Computed properties of Na3NO3Te (Pmn21)

Na3NO3Te was modelled from Li3NO3S (Pmn21) by replacing Li by Na, then replacing S by Te.

Method
Our DFT code relaxed the cell in PBEsol, with our DFT code's soft PAW datasets, plane waves to 420 eV, Gaussian smearing of 0.02 eV. That geometry also served for the hybrid HSE06@PBE (GPAW). A copy was also relaxed with the machine-learned potential SevenNet-l3i5.

Computing times, on virtual CPUs of a shared Intel Xeon (Granite Rapids) server
Method | k-points | One run
PBEsol (our DFT code) | 4×4×4 | 1.9 min on 1 CPU
r2SCAN (our DFT code) | 4×4×4 | 70 s on 1 CPU
HSE06@PBE (GPAW) | 2×2×3 | not given
SevenNet-l3i5 | n/a | under 1 s on 1 CPU
One run is the wall time to compute the 16-atom cell from scratch, at fixed geometry with those k-points, plus any analysis of its bands, orbitals and charges, which differs between methods.

Spin-orbit coupling is left out of the properties listed below, though the crystal holds Te.

Properties
Property | PBEsol | HSE06@PBE | SevenNet-l3i5
Band gap (eV) | 1.61 | 2.96 | n/a
Formation energy (eV/atom) | −1.003 | n/a | −1.022
Volume per atom (Å³) | 16.42 | n/a | 16.94
Bulk modulus (GPa) | 40 | n/a | 37
Harmonic-mean electron mass (m_e) | 0.442 | n/a | n/a
Shear modulus (GPa) | 16 | n/a | 16

In PBEsol the gap is indirect; the valence edge is mainly N p and O p.

Stability
At 0 K, PBEsol finds no imaginary vibration at the zone centre.

Structure
{"space_group": "Pmn21 (No. 31)", "abc_angstrom": [7.269, 6.442, 5.609], "angles": [90, 90, 90], "sites": [["Na", "2a", 0, 0.85, 0.5253], ["Na", "4b", 0.2446, 0.6655, 0.0089], ["N", "2a", 0, 0.8851, 0.1005], ["O", "2a", 0, 0.1945, 0.6726], ["O", "4b", 0.204, 0.319, 0.0969], ["Te", "2a", 0, 0.16, 0.0034]]}

Na has 1 N at 2.33 to 2.39 and 3 O at 2.26 to 2.44 Å; Te has 1 N at 1.85 and 3 O at 1.87 to 1.88 Å.